Relaxed structures: AlNbO4

In AlNbO4, one Nb atom in 6 was replaced by Rh or La. All runs used one cell of 36 atoms, in which the atoms and the lattice relaxed.

Rh substituting for Nb in AlNbO4 (C2/m), 1 in 6, spin-polarized, relaxed in HSE06:
36
Lattice="-1.9525 -3.7702 6.1162 4.0872 1.888 6.1358 -6.0363 5.6546 -0.0171" pbc="T T T"
O -2.307 1.899 1.8
Al -4.202 5.658 1.956
O -3.878 3.783 2.193
O 0.028 0.006 2.334
O -1.936 -0.008 3.832
O -4.133 1.877 3.909
O -1.94 3.781 3.885
O -4.102 5.66 4.005
Al -3.786 3.733 4.142
Al -3.73 0.007 4.154
O -5.726 3.731 4.247
O 0.325 1.926 4.285
Rh -0.032 0 4.368
Nb -6.241 1.885 4.489
Nb -0.188 3.778 4.518
O -3.607 0.016 5.966
O 2.448 1.914 6.049
O -3.611 3.725 5.959
O -0.2 -0.006 6.12
O -6.384 1.881 6.27
O -0.33 3.789 6.288
Nb -3.728 -0.002 7.736
Nb -3.742 3.764 7.73
Nb 2.298 1.897 7.843
O 1.769 -0.008 7.897
O -4.257 1.882 7.94
Al -0.118 -0.008 8.139
Al -0.154 3.782 8.105
O 0.207 -1.884 8.309
O -1.941 0.015 8.27
O 0.22 1.876 8.299
O -1.987 3.753 8.336
O -3.915 3.762 10.021
O -0.04 0.005 10.066
Al 0.301 -1.854 10.339
O -1.612 1.888 10.428

Rh substituting for Nb in AlNbO4 (C2/m), 1 in 6, spin-polarized, relaxed in PBEsol:
36
Lattice="-1.9639 -3.7774 6.122 4.099 1.8921 6.138 -6.0598 5.6662 -0.0129" pbc="T T T"
O -2.322 1.905 1.805
Al -4.219 5.671 1.963
O -3.905 3.792 2.194
O 0.028 0.008 2.34
O -1.94 -0.009 3.837
O -4.147 1.882 3.917
O -1.955 3.789 3.888
O -4.11 5.672 4.016
Al -3.803 3.74 4.148
Al -3.748 0.002 4.154
O 0.325 1.925 4.286
O -5.747 3.743 4.254
Rh -0.029 0 4.376
Nb -6.265 1.885 4.489
Nb -0.188 3.788 4.506
O -3.625 0.017 5.966
O 2.457 1.922 6.047
O -3.628 3.73 5.963
O -0.204 -0.007 6.164
O -6.418 1.885 6.282
O -0.335 3.795 6.292
Nb -3.753 -0.001 7.75
Nb -3.765 3.773 7.747
O 1.776 -0.008 7.908
Nb 2.299 1.901 7.854
O -4.283 1.886 7.956
Al -0.13 -0.009 8.107
Al -0.159 3.791 8.11
O 0.194 -1.89 8.318
O -1.96 0.016 8.29
O 0.214 1.883 8.308
O -1.997 3.76 8.347
O -3.937 3.77 10.027
O -0.044 0.006 10.067
Al 0.295 -1.851 10.34
O -1.62 1.894 10.43

Rh substituting for Nb in AlNbO4 (C2/m), 1 in 6, spin-polarized, relaxed in r2SCAN:
36
Lattice="-1.9633 -3.7766 6.1339 4.0936 1.8917 6.1487 -6.0534 5.6647 -0.0117" pbc="T T T"
O -2.32 1.904 1.808
Al -4.215 5.669 1.972
O -3.901 3.791 2.204
O 0.031 0.008 2.342
O -1.948 -0.009 3.845
O -4.141 1.881 3.922
O -1.956 3.787 3.897
O -4.103 5.67 4.019
Al -3.747 0.004 4.16
Al -3.799 3.738 4.153
O 0.328 1.929 4.297
O -5.738 3.738 4.264
Rh -0.035 0 4.393
Nb -6.265 1.885 4.512
Nb -0.195 3.787 4.53
O -3.624 0.017 5.971
O -3.625 3.729 5.967
O 2.452 1.922 6.051
O -0.212 -0.008 6.172
O -6.411 1.884 6.304
O -0.337 3.797 6.314
Nb -3.745 -0.001 7.754
Nb -3.757 3.771 7.75
O 1.769 -0.008 7.919
Nb 2.301 1.901 7.858
O -4.28 1.885 7.969
Al -0.129 -0.009 8.139
Al -0.16 3.79 8.13
O 0.193 -1.889 8.334
O -1.953 0.016 8.298
O 0.209 1.882 8.323
O -1.994 3.76 8.361
O -0.043 0.006 10.085
O -3.939 3.771 10.051
Al 0.293 -1.852 10.358
O -1.622 1.893 10.452

La substituting for Nb in AlNbO4 (C2/m), 1 in 6, relaxed in HSE06:
36
Lattice="-1.9342 -3.8498 6.1669 4.2256 1.8692 6.2073 -6.1895 5.7509 -0.098" pbc="T T T"
O -2.373 1.912 1.664
Al -4.313 5.779 1.952
O -3.939 3.821 2.11
O 0.03 0.061 2.175
O -2.098 -0.004 3.695
O -4.164 1.885 3.81
O -1.875 3.791 3.766
O -4.082 5.707 3.844
Al -3.85 0.055 4.06
Al -3.789 3.823 4.091
O 0.5 2.066 4.314
O -5.681 3.688 4.301
Nb -6.287 1.911 4.467
Nb -0.118 3.831 4.512
La -0.273 0.007 4.874
O -3.687 0.041 5.912
O -3.557 3.762 5.937
O 2.531 1.838 6.045
O -6.371 1.882 6.261
O -0.312 3.838 6.276
O -1.075 -0.218 7.132
Nb -3.939 -0.028 7.668
Nb -3.688 3.752 7.724
O 1.96 -0.066 7.877
O -4.259 1.892 7.893
Nb 2.494 1.909 7.864
Al -0.09 3.7 8.101
O -2.028 -0.046 8.178
O 0.274 1.832 8.253
O -1.936 3.737 8.338
Al 0.232 -0.051 8.374
O 0.438 -1.944 8.459
O 0.062 0.037 10.144
O -3.843 3.844 10.058
Al 0.489 -2.052 10.406
O -1.549 1.874 10.435

La substituting for Nb in AlNbO4 (C2/m), 1 in 6, relaxed in PBEsol:
36
Lattice="-1.9523 -3.8517 6.1735 4.2264 1.8734 6.2039 -6.203 5.7512 -0.0858" pbc="T T T"
O -2.388 1.906 1.681
Al -4.326 5.781 1.963
O -3.964 3.821 2.122
O 0.031 0.058 2.196
O -2.097 -0.012 3.717
O -4.169 1.889 3.83
O -1.878 3.795 3.764
O -4.087 5.711 3.862
Al -3.859 0.051 4.073
Al -3.8 3.823 4.102
O 0.495 2.061 4.305
O -5.7 3.693 4.307
Nb -6.309 1.91 4.472
Nb -0.117 3.836 4.511
La -0.255 0.009 4.875
O -3.717 0.036 5.921
O -3.567 3.763 5.944
O 2.531 1.846 6.047
O -6.405 1.876 6.279
O -0.324 3.843 6.286
O -1.103 -0.203 7.096
Nb -3.969 -0.032 7.69
Nb -3.717 3.756 7.745
O 1.941 -0.063 7.876
O -4.292 1.896 7.911
Nb 2.484 1.907 7.879
Al -0.104 3.708 8.113
O -2.047 -0.055 8.182
O 0.252 1.834 8.267
Al 0.198 -0.049 8.367
O -1.952 3.743 8.356
O 0.404 -1.941 8.451
O -3.873 3.849 10.059
O 0.055 0.026 10.157
Al 0.47 -2.036 10.41
O -1.562 1.876 10.433

La substituting for Nb in AlNbO4 (C2/m), 1 in 6, relaxed in r2SCAN:
36
Lattice="-1.9513 -3.855 6.1948 4.2161 1.8643 6.216 -6.2 5.7545 -0.0871" pbc="T T T"
O -2.386 1.907 1.677
Al -4.322 5.782 1.969
O -3.957 3.822 2.121
O 0.037 0.051 2.185
O -2.101 -0.006 3.717
O -4.166 1.887 3.83
O -1.894 3.792 3.782
O -4.085 5.709 3.864
Al -3.857 0.053 4.083
Al -3.803 3.824 4.106
O 0.49 2.058 4.306
O -5.697 3.696 4.312
Nb -6.308 1.914 4.498
Nb -0.13 3.829 4.526
La -0.272 0.009 4.913
O -3.703 0.042 5.93
O -3.576 3.758 5.951
O 2.515 1.834 6.05
O -6.392 1.888 6.305
O -0.329 3.826 6.304
O -1.113 -0.243 7.15
Nb -3.966 -0.037 7.698
Nb -3.716 3.751 7.751
O 1.923 -0.072 7.888
O -4.29 1.89 7.934
Nb 2.482 1.896 7.884
Al -0.113 3.692 8.129
O -2.053 -0.039 8.237
O 0.237 1.822 8.285
Al 0.193 -0.06 8.401
O -1.956 3.736 8.37
O 0.405 -1.951 8.487
O -3.88 3.848 10.096
O 0.053 0.025 10.18
Al 0.466 -2.051 10.437
O -1.57 1.869 10.471
